Computed properties of IrCoNi2Si2 (P4mm)

This crystal was modelled from IrPdNi2Si2 (P4mm) by replacing Pd by Co.

We optimised the atoms and lattice with plane-wave r2SCAN in our DFT code, keeping the symmetry. For comparison we relaxed it with the hybrid HSE06 (our DFT code) and PBEsol (our DFT code).

Computing times, on virtual CPUs of a shared AMD EPYC server
Method | k-points | One run
r2SCAN (our DFT code) | 11×11×6 | 1.8 min on 1 CPU
PBEsol (our DFT code) | 11×11×6 | 72 s on 1 CPU
r2SCAN+SOC (VASP) | 11×11×6 | not given
r2SCAN (our DFT code, second run) | 11×11×6 | 77 s on 1 CPU
HSE06 (our DFT code) | 9×9×5 | 70 s on 6 CPUs
PBEsol+DMFT (w2dynamics) | 14×14×8 | not given
One run is the wall time to compute the 6-atom cell from scratch, at fixed geometry with those k-points, plus any analysis of its bands, orbitals and charges, which differs between methods. DMFT's k-points and times are for primitive cells, which can have fewer atoms, and one run covers its bands and all the iterations of its loop.

r2SCAN tends to overstate a metal's moments. HSE06 tends to make a metal's bands too wide and its moments too large, so a GGA is often nearer to measurement. The density of states is a broadened average over interpolated bands, and can be 20% or more from the value at the Fermi level itself. Bulk IrCoNi2Si2 was computed with parallel spins. At its relaxed geometry under PBEsol, the lower of two antiparallel starts ends within 15 meV per magnetic atom, so the true order is left open. That test may not hold for r2SCAN, which finds much larger moments. A review of the runs doubts the density of states from HSE06 (our DFT code), as the run may have ended in a false, metastable or unconverged electronic or spin state.

The crystal is tetragonal (P4mm). Its primitive cell in POSCAR format:
IrCoNi2Si2
1.0
3.4511 0 0
0 3.4511 0
0 0 5.9542
Si Ni Co Ir
2 2 1 1
Direct
0 0 0.7447
0.5 0.5 0.2577
0.5 0 0.9935
0 0.5 0.9935
0.5 0.5 0.6479
0 0 0.3594

At 0 K, r2SCAN finds it unstable, with imaginary vibration at the zone centre (down to 481i cm⁻¹), though PBEsol finds no imaginary vibration at the zone centre.

Property | Method and value
Formation energy (eV/atom) | r2SCAN gives −0.419, HSE06 gives −0.524, PBEsol gives −0.489
Spin moment per atom (μB) | r2SCAN gives 0.26, HSE06 gives 0.29, PBEsol gives 0.13
Volume per atom (Å³) | r2SCAN gives 11.82, HSE06 gives 11.90, PBEsol gives 11.63
Bulk modulus (GPa) | PBEsol gives 236
Density of states at E_F (states/eV per atom) | r2SCAN gives 0.62, HSE06 gives 0.20, PBEsol gives 0.98
Shear modulus (GPa) | PBEsol gives 67

It has no band gap in r2SCAN, and the states at the Fermi level are mainly Co d and Ni d. It has none in HSE06 either. Dynamical mean-field theory (PBEsol+DMFT in w2dynamics; U = 7.3 eV and J = 0.88 eV on Co d; U = 8.5 eV and J = 0.93 eV on Ni d) describes the paramagnet at 600 K. Such results depend on U and J. The paramagnet is a Fermi liquid. It has a mass enhancement of 1.7 and no large unscreened d moment.